Crystal record: Au2CuSn3 (P-3m1)

The starting structure is that of AuSn (P6_3/mmc), with 1/3 of the Au replaced by Cu in one ordered arrangement.

Method
PBEsol: plane-wave DFT, gave the structure
PET-OMAD-S: machine-learned potential, relaxed for itself

Computing times, on virtual CPUs of a shared Intel Xeon (Granite Rapids) server
Method | k-points | One run
PBEsol | 8×8×2 | 1.9 min on 1 CPU
r2SCAN | 8×8×2 | 98 s on 1 CPU
PET-OMAD-S | n/a | under 1 s on 1 CPU
One run is the wall time to compute the 12-atom cell from scratch, at fixed geometry with those k-points, plus any analysis of its bands, orbitals and charges, which differs between methods.

The density of states is a broadened average over interpolated bands, and can be 20% or more from the value at the Fermi level itself. PBEsol: This metal's shear constants change too much with the k-mesh or smearing to give.

Structure
The crystal is trigonal (P-3m1). Its primitive cell in extended XYZ format, in Å:
12
Lattice="4.2677 0 0 -2.1339 3.696 0 0 0 16.0419" pbc="T T T"
Cu 0 0 5.416
Cu 0 0 10.626
Sn 2.134 1.232 4.216
Sn 0 2.464 1.406
Sn 2.134 1.232 9.429
Sn 0 2.464 6.613
Sn 2.134 1.232 14.636
Sn 0 2.464 11.826
Au 0 0 2.825
Au 0 0 0
Au 0 0 8.021
Au 0 0 13.217

Properties
Property | Method and value
Formation energy (eV/atom) | PBEsol gives −0.177, PET-OMAD-S gives −0.169
Volume per atom (Å³) | PBEsol gives 21.09, PET-OMAD-S gives 21.01
Bulk modulus (GPa) | PBEsol gives 90, PET-OMAD-S gives 85
Density of states within 0.4 eV of E_F (states/eV per atom) | PBEsol gives 0.34
Highest phonon at Γ (cm⁻¹) | PBEsol gives 211, PET-OMAD-S gives 211

It has no band gap in PBEsol.

Stability
At 0 K, PBEsol finds no imaginary vibration at the zone centre.